Relaxed structures: Nb2Mo6C3N5

The amount of W in Nb2Mo6C3N5 was varied, by putting it in place of one Mo atom (site 2 of 6) in cells of 48 and 16 atoms. In each cell the atoms and the lattice relaxed.

Nb2Mo6C3N5 (P3m1), relaxed in PBEsol (VASP):
{"group": "P3m1", "cell": {"a": 2.879, "c": 22.75}, "sites": [["C", "1b", "1/3", "2/3", 0.189], ["C", "1b", "1/3", "2/3", 0.5668], ["C", "1b", "1/3", "2/3", 0.6892], ["Mo", "1a", 0, 0, 0.2491], ["Mo", "1a", 0, 0, 0.3739], ["Mo", "1a", 0, 0, 0.6269], ["Mo", "1a", 0, 0, 0.7501], ["Mo", "1a", 0, 0, 0.8747], ["Mo", "1a", 0, 0, 0.9982], ["N", "1b", "1/3", "2/3", 0.0591], ["N", "1c", "2/3", "1/3", 0.3158], ["N", "1c", "2/3", "1/3", 0.4329], ["N", "1c", "2/3", "1/3", 0.8162], ["N", "1c", "2/3", "1/3", 0.9338], ["Nb", "1a", 0, 0, 0.1236], ["Nb", "1a", 0, 0, 0.5009]]}

W substituting for Mo (site 2 of 6) in Nb2Mo6C3N5 (P3m1), 5.56% W, relaxed in r2SCAN (VASP):
{"group": "P31m", "cell": {"a": 5.023, "c": 22.908}, "sites": [["C", "3c", 0, 0.3318, 0.1893], ["C", "3c", 0, 0.3333, 0.6892], ["C", "3c", 0, 0.3334, 0.567], ["Mo", "1a", 0, 0, 0.3742], ["Mo", "1a", 0, 0, 0.6268], ["Mo", "1a", 0, 0, 0.7497], ["Mo", "1a", 0, 0, 0.8745], ["Mo", "1a", 0, 0, 0.9984], ["Mo", "2b", "1/3", "2/3", 0.2492], ["Mo", "2b", "1/3", "2/3", 0.374], ["Mo", "2b", "1/3", "2/3", 0.6268], ["Mo", "2b", "1/3", "2/3", 0.7497], ["Mo", "2b", "1/3", "2/3", 0.8745], ["Mo", "2b", "1/3", "2/3", 0.9985], ["N", "3c", 0, 0.3336, 0.0591], ["N", "3c", 0, 0.6664, 0.4327], ["N", "3c", 0, 0.6667, 0.8162], ["N", "3c", 0, 0.6667, 0.9332], ["N", "3c", 0, 0.6694, 0.3156], ["Nb", "1a", 0, 0, 0.1238], ["Nb", "1a", 0, 0, 0.5012], ["Nb", "2b", "1/3", "2/3", 0.124], ["Nb", "2b", "1/3", "2/3", 0.5013], ["W", "1a", 0, 0, 0.2487]]}

W substituting for Mo (site 2 of 6) in Nb2Mo6C3N5 (P3m1), 5.56% W, relaxed in PBEsol (VASP):
{"group": "P31m", "cell": {"a": 4.988, "c": 22.757}, "sites": [["C", "3c", 0, 0.3325, 0.189], ["C", "3c", 0, 0.3333, 0.6892], ["C", "3c", 0, 0.3334, 0.5669], ["Mo", "1a", 0, 0, 0.3742], ["Mo", "1a", 0, 0, 0.6269], ["Mo", "1a", 0, 0, 0.7501], ["Mo", "1a", 0, 0, 0.8746], ["Mo", "1a", 0, 0, 0.9982], ["Mo", "2b", "1/3", "2/3", 0.2494], ["Mo", "2b", "1/3", "2/3", 0.374], ["Mo", "2b", "1/3", "2/3", 0.6269], ["Mo", "2b", "1/3", "2/3", 0.7501], ["Mo", "2b", "1/3", "2/3", 0.8747], ["Mo", "2b", "1/3", "2/3", 0.9983], ["N", "3c", 0, 0.3335, 0.0591], ["N", "3c", 0, 0.6664, 0.4329], ["N", "3c", 0, 0.6667, 0.816], ["N", "3c", 0, 0.6667, 0.9337], ["N", "3c", 0, 0.669, 0.3153], ["Nb", "1a", 0, 0, 0.1235], ["Nb", "1a", 0, 0, 0.5009], ["Nb", "2b", "1/3", "2/3", 0.1236], ["Nb", "2b", "1/3", "2/3", 0.501], ["W", "1a", 0, 0, 0.249]]}

W substituting for Mo (site 2 of 6) in Nb2Mo6C3N5 (P3m1), 16.7% W, relaxed in r2SCAN (VASP):
16
Lattice="2.8994 0 0 -1.4497 2.5109 0 0 0 22.9314" pbc="T T T"
N 0 1.674 1.349
Nb 0 0 2.832
C 0 1.674 4.334
W 0 0 5.706
N 1.45 0.837 7.232
Mo 0 0 8.588
N 1.45 0.837 9.933
Nb 0 0 11.501
C 0 1.674 13.005
Mo 0 0 14.377
C 0 1.674 15.806
Mo 0 0 17.191
N 1.45 0.837 18.723
Mo 0 0 20.054
N 1.45 0.837 21.397
Mo 0 0 22.89

W substituting for Mo (site 2 of 6) in Nb2Mo6C3N5 (P3m1), 16.7% W, relaxed in PBEsol (VASP):
16
Lattice="2.8801 0 0 -1.4401 2.4943 0 0 0 22.7795" pbc="T T T"
N 0 1.663 1.338
Nb 0 0 2.804
C 0 1.663 4.297
W 0 0 5.673
N 1.44 0.831 7.183
Mo 0 0 8.533
N 1.44 0.831 9.873
Nb 0 0 11.419
C 0 1.663 12.918
Mo 0 0 14.285
C 0 1.663 15.702
Mo 0 0 17.088
N 1.44 0.831 18.593
Mo 0 0 19.923
N 1.44 0.831 21.267
Mo 0 0 22.731
